Relaxed structures: Ti2RuAl3

Biaxial strain was applied to Ti2RuAl3 in the (001) plane. Positive strain is tensile. The atoms and the rest of the lattice relaxed, so that the only stress is the imposed one.

Ti2RuAl3 (I-4m2), relaxed in PBE (SIESTA):
{"group": "I-4m2", "cell": {"a": 4.072, "c": 22.887}, "sites": [["Al", "4e", 0, 0, 0.2497], ["Al", "4e", 0, 0, 0.4266], ["Al", "4f", 0, 0.5, 0.1591], ["Ru", "4f", 0, 0.5, 0.5019], ["Ti", "4e", 0, 0, 0.0703], ["Ti", "4f", 0, 0.5, 0.6662]]}

Ti2RuAl3 (I-4m2), -1.2% biaxial strain in the (001) plane, relaxed in PBEsol (VASP):
{"group": "I-4m2", "cell": {"a": 3.976, "c": 22.931}, "sites": [["Al", "4e", 0, 0, 0.2498], ["Al", "4e", 0, 0, 0.4262], ["Al", "4f", 0, 0.5, 0.1595], ["Ru", "4f", 0, 0.5, 0.5012], ["Ti", "4e", 0, 0, 0.0706], ["Ti", "4f", 0, 0.5, 0.6665]]}

Ti2RuAl3 (I-4m2), -1.2% biaxial strain in the (001) plane, relaxed in PBE (SIESTA):
{"group": "I-4m2", "cell": {"a": 4.024, "c": 23.159}, "sites": [["Al", "4e", 0, 0, 0.2498], ["Al", "4e", 0, 0, 0.4258], ["Al", "4f", 0, 0.5, 0.1598], ["Ru", "4f", 0, 0.5, 0.5013], ["Ti", "4e", 0, 0, 0.0707], ["Ti", "4f", 0, 0.5, 0.6665]]}

Ti2RuAl3 (I-4m2), +1.2% biaxial strain in the (001) plane, relaxed in PBEsol (VASP):
{"group": "I-4m2", "cell": {"a": 4.073, "c": 22.366}, "sites": [["Al", "4e", 0, 0, 0.0722], ["Al", "4e", 0, 0, 0.2505], ["Al", "4f", 0, 0.5, 0.6582], ["Ru", "4f", 0, 0.5, 0.0021], ["Ti", "4e", 0, 0, 0.4301], ["Ti", "4f", 0, 0.5, 0.1658]]}

Ti2RuAl3 (I-4m2), +1.2% biaxial strain in the (001) plane, relaxed in PBE (SIESTA):
{"group": "I-4m2", "cell": {"a": 4.121, "c": 22.596}, "sites": [["Al", "4e", 0, 0, 0.2495], ["Al", "4e", 0, 0, 0.4274], ["Al", "4f", 0, 0.5, 0.1585], ["Ru", "4f", 0, 0.5, 0.5022], ["Ti", "4e", 0, 0, 0.07], ["Ti", "4f", 0, 0.5, 0.6659]]}

Ti2RuAl3 (I-4m2), +2.4% biaxial strain in the (001) plane, relaxed in PBEsol (VASP):
{"group": "I-4m2", "cell": {"a": 4.121, "c": 22.068}, "sites": [["Al", "4e", 0, 0, 0.2494], ["Al", "4e", 0, 0, 0.4284], ["Al", "4f", 0, 0.5, 0.1576], ["Ru", "4f", 0, 0.5, 0.5023], ["Ti", "4e", 0, 0, 0.0698], ["Ti", "4f", 0, 0.5, 0.6656]]}

Ti2RuAl3 (I-4m2), +2.4% biaxial strain in the (001) plane, relaxed in PBE (SIESTA):
{"group": "I-4m2", "cell": {"a": 4.17, "c": 22.293}, "sites": [["Al", "4e", 0, 0, 0.2494], ["Al", "4e", 0, 0, 0.4279], ["Al", "4f", 0, 0.5, 0.1578], ["Ru", "4f", 0, 0.5, 0.5024], ["Ti", "4e", 0, 0, 0.07], ["Ti", "4f", 0, 0.5, 0.6657]]}

Ti2RuAl3 (I-4m2), +2.4% biaxial strain in the (001) plane, other dimensions held, relaxed in PBEsol (VASP):
{"group": "I-4m2", "cell": {"a": 4.121, "c": 22.663}, "sites": [["Al", "4e", 0, 0, 0.071], ["Al", "4e", 0, 0, 0.2503], ["Al", "4f", 0, 0.5, 0.6574], ["Ru", "4f", 0, 0.5, 0.0022], ["Ti", "4e", 0, 0, 0.4311], ["Ti", "4f", 0, 0.5, 0.1656]]}

Ti2RuAl3 (I-4m2), +2.4% biaxial strain in the (001) plane, other dimensions held, relaxed in PBE (SIESTA):
{"group": "I-4m2", "cell": {"a": 4.17, "c": 22.885}, "sites": [["Al", "4e", 0, 0, 0.2496], ["Al", "4e", 0, 0, 0.4285], ["Al", "4f", 0, 0.5, 0.1576], ["Ru", "4f", 0, 0.5, 0.5023], ["Ti", "4e", 0, 0, 0.0691], ["Ti", "4f", 0, 0.5, 0.6657]]}
